Relaxed structures: EuZnSbF

Shear strain was applied to EuZnSbF between [001] and [100]. The strain is the decrease of the right angle between them, in hundredths of a radian. Only the atoms relaxed in the strained cells.

EuZnSbF (P4/nmm), spin-polarized, relaxed in PBEsol (VASP):
{"group": "P4/nmm", "origin": 2, "cell": {"a": 4.236, "c": 9.038}, "sites": [["Eu", "2c", 0.25, 0.25, 0.6478], ["F", "2b", 0.25, 0.75, 0.5], ["Sb", "2c", 0.25, 0.25, 0.1872], ["Zn", "2a", 0.25, 0.75, 0]]}

EuZnSbF (P4/nmm), +0.75% shear strain between [001] and [100], spin-polarized, relaxed in PBEsol (VASP):
{"group": "P2_1/m", "cell": {"a": 4.236, "b": 4.236, "c": 9.038, "beta": 90.43}, "sites": [["Eu", "2e", 0.2521, 0.75, 0.6478], ["F", "2e", 0.2496, 0.25, 0.5], ["Sb", "2e", 0.2479, 0.75, 0.1872], ["Zn", "2e", 0.2536, 0.25, 0]]}

EuZnSbF (P4/nmm), +1.5% shear strain between [001] and [100], spin-polarized, relaxed in PBEsol (VASP):
{"group": "P2_1/m", "cell": {"a": 4.236, "b": 4.236, "c": 9.039, "beta": 90.86}, "sites": [["Eu", "2e", 0.2539, 0.75, 0.6478], ["F", "2e", 0.2494, 0.25, 0.5], ["Sb", "2e", 0.2459, 0.75, 0.1871], ["Zn", "2e", 0.2572, 0.25, 0.0001]]}

EuZnSbF (P4/nmm), +2.25% shear strain between [001] and [100], spin-polarized, relaxed in PBEsol (VASP):
{"group": "P2_1/m", "cell": {"a": 4.236, "b": 4.236, "c": 9.039, "beta": 91.29}, "sites": [["Eu", "2e", 0.2557, 0.75, 0.6478], ["F", "2e", 0.2492, 0.25, 0.5], ["Sb", "2e", 0.2439, 0.75, 0.1871], ["Zn", "2e", 0.2608, 0.25, 0.0001]]}
